Relaxed structures: Au2As2SeS

In Au2As2SeS, every Au atom was replaced by Cu or Ag. Each began in the structure of Au2As2SeS, and the atoms and the lattice relaxed within its symmetry.

Au2As2SeS (Pc), relaxed in r2SCAN+D3(BJ) (VASP):
{"group": "Pc", "cell": {"a": 5.712, "b": 5.888, "c": 8.052, "beta": 91.15}, "sites": [["As", "2a", 0.1038, 0.142, 0.1047], ["As", "2a", 0.5963, 0.1331, 0.4061], ["Au", "2a", 0.0007, 0.2391, 0.5005], ["Au", "2a", 0.4952, 0.2522, 0.0045], ["S", "2a", 0.397, 0.3565, 0.5843], ["Se", "2a", 0.8951, 0.3639, 0.9]]}

Au2As2SeS (Pc), relaxed in rev-vdW-DF2 (VASP):
{"group": "Pc", "cell": {"a": 5.773, "b": 5.947, "c": 7.911, "beta": 91.11}, "sites": [["As", "2a", 0.1032, 0.1415, 0.1088], ["As", "2a", 0.5959, 0.1335, 0.4024], ["Au", "2a", 0.0015, 0.2399, 0.4989], ["Au", "2a", 0.4958, 0.2523, 0.0065], ["S", "2a", 0.3968, 0.3568, 0.5881], ["Se", "2a", 0.8947, 0.363, 0.8954]]}

Cu2As2SeS (Pc), relaxed in rev-vdW-DF2 (VASP):
{"group": "Pc", "cell": {"a": 5.939, "b": 6.031, "c": 5.937, "beta": 90.05}, "sites": [["As", "2a", 0.3923, 0.1328, 0.6139], ["As", "2a", 0.8815, 0.123, 0.8783], ["Cu", "2a", 0.5127, 0.2645, 0.006], ["Cu", "2a", 0.9966, 0.2561, 0.4973], ["S", "2a", 0.6122, 0.3578, 0.3936], ["Se", "2a", 0.1166, 0.3613, 0.1108]]}

Ag2As2SeS (Pc), relaxed in rev-vdW-DF2 (VASP):
{"group": "Pc", "cell": {"a": 6.28, "b": 6.421, "c": 6.296, "beta": 90.35}, "sites": [["Ag", "2a", 0.0014, 0.2534, 0.5025], ["Ag", "2a", 0.5121, 0.257, 0.0008], ["As", "2a", 0.4017, 0.1403, 0.605], ["As", "2a", 0.8904, 0.1285, 0.8866], ["S", "2a", 0.5999, 0.3497, 0.4018], ["Se", "2a", 0.1064, 0.3515, 0.1033]]}

Cu2As2SeS (Pc), held on the lattice of Au2As2SeS, relaxed in r2SCAN+D3(BJ) (VASP):
{"group": "Pc", "cell": {"a": 5.713, "b": 5.889, "c": 8.047, "beta": 91.15}, "sites": [["As", "2a", 0.1183, 0.1138, 0.0913], ["As", "2a", 0.6065, 0.1265, 0.4186], ["Cu", "2a", 0.0049, 0.257, 0.4988], ["Cu", "2a", 0.4961, 0.252, 0.0084], ["S", "2a", 0.3814, 0.3739, 0.5607], ["Se", "2a", 0.8808, 0.363, 0.9222]]}

Cu2As2SeS (Pc), held on the lattice of Au2As2SeS, relaxed in rev-vdW-DF2 (VASP):
{"group": "Pc", "cell": {"a": 5.773, "b": 5.947, "c": 7.91, "beta": 91.12}, "sites": [["As", "2a", 0.1175, 0.1139, 0.0953], ["As", "2a", 0.6049, 0.1269, 0.4146], ["Cu", "2a", 0.0056, 0.2577, 0.4965], ["Cu", "2a", 0.4975, 0.2532, 0.0114], ["S", "2a", 0.3815, 0.3736, 0.5657], ["Se", "2a", 0.881, 0.3622, 0.9165]]}
